Crystal record: TiPdZnIn (F-43m)

TiPdZnIn was modelled from TiPdCuIn (F-43m) by replacing Cu by Zn.

Method
The DFT code relaxed the cell in r2SCAN, with the DFT code's soft PAW datasets, plane waves to 500 eV, Gaussian smearing of 0.1 eV. A copy was also relaxed with the hybrid HSE06.

Computing times, on virtual CPUs of a shared AMD EPYC server
Method | k-points | One run
r2SCAN | 11×11×11 | 36 s on 1 CPU
r2SCAN+D3(BJ)-ATM+SOC | 11×11×11 | 2.3 min on 1 CPU
HSE06 | 9×9×9 | 50 s on 4 CPUs
HISS+SOC | 9×9×9 | 2.1 min on 16 CPUs
One run is the wall time to compute the 4-atom cell from scratch, at fixed geometry with those k-points, plus any analysis of its bands, orbitals and charges, which differs between methods.

The plasma energy is the unscreened one, from the bands' slopes on the Fermi surface, which was sampled on a fine grid of its own, and not on the k-mesh. It is not the plasmon's energy, which is shifted by transitions between bands. Among metals that have been measured, Drude fits to optical data mostly come within 10% of such values for simple and noble metals. They are up to about 40% lower for transition metals and their compounds, and lower still for strongly correlated ones. The product ρλ of resistivity and mean free path follows from the Fermi surface alone, which was sampled on a fine grid of its own, and not on the k-mesh. It assumes one mean free path λ for all electrons, and gives neither ρ nor λ by itself. The smaller it is, the less resistivity a thin film's or wire's surfaces add. As a guide to real films it is rough: among metals that have been measured, fits to resistivity against thickness match it for some, and are larger for most, at times tenfold. HSE06 tends to make a metal's bands too wide and its moments too large, so a GGA is often nearer to measurement.

Properties
Method | Formation energy (eV/atom) | Volume per atom (Å³) | Drude plasma energy (mean over directions), in eV | Resistivity times mean free path, ρλ (mean over directions), in 10⁻¹⁶ Ω m²
r2SCAN | −0.380 | 16.37 | 4.18 | 13.7
HSE06 | −0.418 | 16.45 | n/a | n/a

It has no band gap in r2SCAN, and the states at the Fermi level are mainly Ti d. It has none in HSE06 or HISS+SOC either.

Stability
At 0 K, PBEsol in a DFT program finds an imaginary vibration in a supercell of 256 atoms, which may only come from too few k-points, though HSE06 finds no imaginary vibration at the zone centre.

Structure
The crystal is cubic (F-43m). Its primitive cell in JSON:
{"lattice_angstrom": [[0.0, 3.1993, 3.1993], [3.1993, 0.0, 3.1993], [3.1993, 3.1993, 0.0]], "species": ["Ti", "Zn", "Pd", "In"], "fractional": [[0.0, 0.0, 0.0], [0.25, 0.25, 0.25], [0.75, 0.75, 0.75], [0.5, 0.5, 0.5]]}